Computed properties of ScGaBr6 (Fm-3m)

This crystal was derived from YGaF6 (Fm-3m) by replacing F by Br, then replacing Y by Sc.

Method
The geometry is from r2SCAN (VASP, 450 eV cutoff) under symmetry constraints. Single-point runs followed with the hybrid HSE06 (VASP). Values from PBEsol (VASP) follow a separate relaxation.

Computing times, on virtual CPUs of a shared Intel Xeon server
Method | k-points | One run
r2SCAN (VASP) | 6×6×6 | not given
r2SCAN (GPAW) | 6×6×6 | 5.2 min on 2 CPUs
PBEsol (VASP) | 6×6×6 | not given
LAK (VASP) | 6×6×6 | not given
mTASK (VASP) | 6×6×6 | not given
HSE06 (VASP) | 6×6×6 | not given
B3PW91 (VASP) | 3×3×3 | not given
One run is the wall time to compute the 8-atom cell from scratch, at fixed geometry with those k-points, plus any analysis of its bands, orbitals and charges, which differs between methods. HSE06 (VASP) takes its exact exchange from every second k-point along each axis.

A machine-learned potential finds that this structure, once disturbed, distorts and gains at least 117 meV per atom. The formation energy's elemental references include the Br2 molecule.

Structure
The crystal is cubic (Fm-3m). Its primitive cell in fractional coordinates:
a, b, c = 7.321, 7.321, 7.321 Å; α, β, γ = 60°, 60°, 60°
Br 0.7447 0.2553 0.2553
Br 0.2553 0.7447 0.7447
Br 0.2553 0.7447 0.2553
Br 0.7447 0.2553 0.7447
Br 0.2553 0.2553 0.7447
Br 0.7447 0.7447 0.2553
Ga 0.5 0.5 0.5
Sc 0 0 0

Properties
Property | Method and value
Band gap (eV) | r2SCAN gives 0.98, HSE06 gives 1.56, PBEsol gives 0.51
Formation energy (eV/atom) | r2SCAN gives −1.285, PBEsol gives −1.149
Volume per atom (Å³) | r2SCAN gives 34.69, PBEsol gives 34.00
Bulk modulus (GPa) | PBEsol gives 37
Harmonic-mean electron mass (m_e) | PBEsol gives 0.202
Shear modulus (GPa) | PBEsol gives 20

In r2SCAN the gap is direct; the valence edge is mainly Br p; the conduction edge is mainly Ga s and Br p. mTASK in the program VASP disagrees on the harmonic-mean electron mass, giving 0.427 m_e. The machine-learned potential SevenNet-l3i5 disagrees on the volume per atom, giving 37.34 Å³.

Stability
At 0 K, PBEsol finds it unstable, with imaginary vibration at the zone centre (down to 59i cm⁻¹).